Tetragonal CsNaSn2Cl6 from first principles

This crystal was derived from CsRbPb2Br6 (P4/mmm; itself made from CsPbI3 by substitution) by replacing Br by Cl, then replacing Pb by Sn, then replacing Rb by Na.

Structure relaxed by PBEsol in the program VASP. Also run on that structure: the hybrid HSE06@PBE (GPAW). Relaxed separately: the machine-learned potential PET-OMat-S.

Computing times, on virtual CPUs of a shared server
Method | k-points | One run
PBEsol (VASP) | 5×5×3 | not given
HSE06@PBE (GPAW) | 3×3×2 | 2 min on 4 CPUs
PET-OMat-S | n/a | under 1 s on 1 CPU
One run is the wall time to compute the 10-atom cell from scratch, at fixed geometry with those k-points, plus any analysis of its bands, orbitals and charges, which differs between methods.

A machine-learned potential finds that this structure, once disturbed, distorts and gains at least 73 meV per atom.

The crystal is tetragonal (P4/mmm). Its primitive cell in extended XYZ format, in Å:
10
Lattice="5.4753 0 0 0 5.4753 0 0 0 10.9714" pbc="T T T"
Cl 0 2.738 8.375
Cl 2.738 0 8.375
Cl 0 0 0
Cl 0 2.738 2.597
Cl 2.738 0 2.597
Cl 0 0 5.486
Na 2.738 2.738 0
Cs 2.738 2.738 5.486
Sn 0 0 8.271
Sn 0 0 2.7

Sn has 6 Cl at 2.70 to 2.79 Å.

Property | Method and value
Band gap (eV) | PBEsol gives 0.55, HSE06@PBE gives 1.05
Formation energy (eV/atom) | PBEsol gives −1.334, PET-OMat-S gives −1.473
Volume per atom (Å³) | PBEsol gives 32.89, PET-OMat-S gives 35.00
Harmonic-mean electron mass (m_e) | PBEsol gives 0.135
Harmonic-mean hole mass (m_e) | PBEsol gives 0.06

In PBEsol the gap is direct; the valence edge is mainly Cl p and Sn s; the conduction edge is mainly Sn p.

At 0 K, PET-OMat-S finds it unstable, with imaginary vibration at the zone centre (down to 90i cm⁻¹).